Tetragonal KBiHf2O6 from first principles

KBiHf2O6 was modelled from NaBiTi2O6 (Cmm2) by replacing Na by K, then replacing Ti by Hf.

The geometry is from r2SCAN (our DFT code, 500 eV cutoff) under symmetry constraints. Single-point runs followed with TPSS (VASP). Values from the hybrid HSE06 (our DFT code) and PBEsol (our DFT code) follow a separate relaxation.

Computing times, on virtual CPUs of a shared AMD EPYC server
Method | k-points | One run
r2SCAN (our DFT code) | 6×6×8 | 81 s on 1 CPU
r2SCAN (VASP) | 6×6×8 | not given
PBEsol (our DFT code) | 6×6×8 | 61 s on 1 CPU
TPSS (VASP) | 6×6×8 | not given
DD-r2SCANH (VASP) | 3×3×4 | not given
HSE06 (our DFT code) | 6×6×8 | 66 s on 6 CPUs
One run is the wall time to compute the 10-atom cell from scratch, at fixed geometry with those k-points, plus any analysis of its bands, orbitals and charges, which differs between methods. One run of DD-r2SCANH (VASP) leaves out the run for its permittivity.

A machine-learned potential finds that this structure, once disturbed, distorts and gains at least 21 meV per atom. Spin-orbit coupling is left out of the properties listed below, though the crystal holds Bi.

The crystal is tetragonal (P4mm). Its primitive cell in POSCAR format:
KBiHf2O6
1.0
4.1453 -4.1453 0
4.1453 4.1453 0
0 0 4.1503
O K Hf Bi
6 1 2 1
Direct
0 0.5 0.9057
0.5 0 0.9057
0.2661 0.2661 0.3742
0.7339 0.7339 0.3742
0.7339 0.2661 0.3742
0.2661 0.7339 0.3742
0 0 0.9262
0 0.5 0.4304
0.5 0 0.4304
0.5 0.5 0.0748

Bi has 4 O at 2.30 Å.

Property | r2SCAN | HSE06 | PBEsol | TPSS
Band gap (eV) | 3.57 | 4.56 | 3.02 | 3.19
Formation energy (eV/atom) | −2.855 | −2.680 | −2.678 | n/a
Volume per atom (Å³) | 14.26 | 14.30 | 14.14 | n/a
Harmonic-mean electron mass (m_e) | 1.374 | 1.305 | 1.449 | n/a
Highest TO phonon at Γ (cm⁻¹) | 794 | 794 | 786 | n/a

In r2SCAN the gap is nearly direct; the valence edge is mainly O p. The machine-learned potential MACE-MPA-0 has no result, as it relaxes the parent to another structure.

At 0 K, r2SCAN finds it unstable, with imaginary vibration at the zone centre (down to 49i cm⁻¹).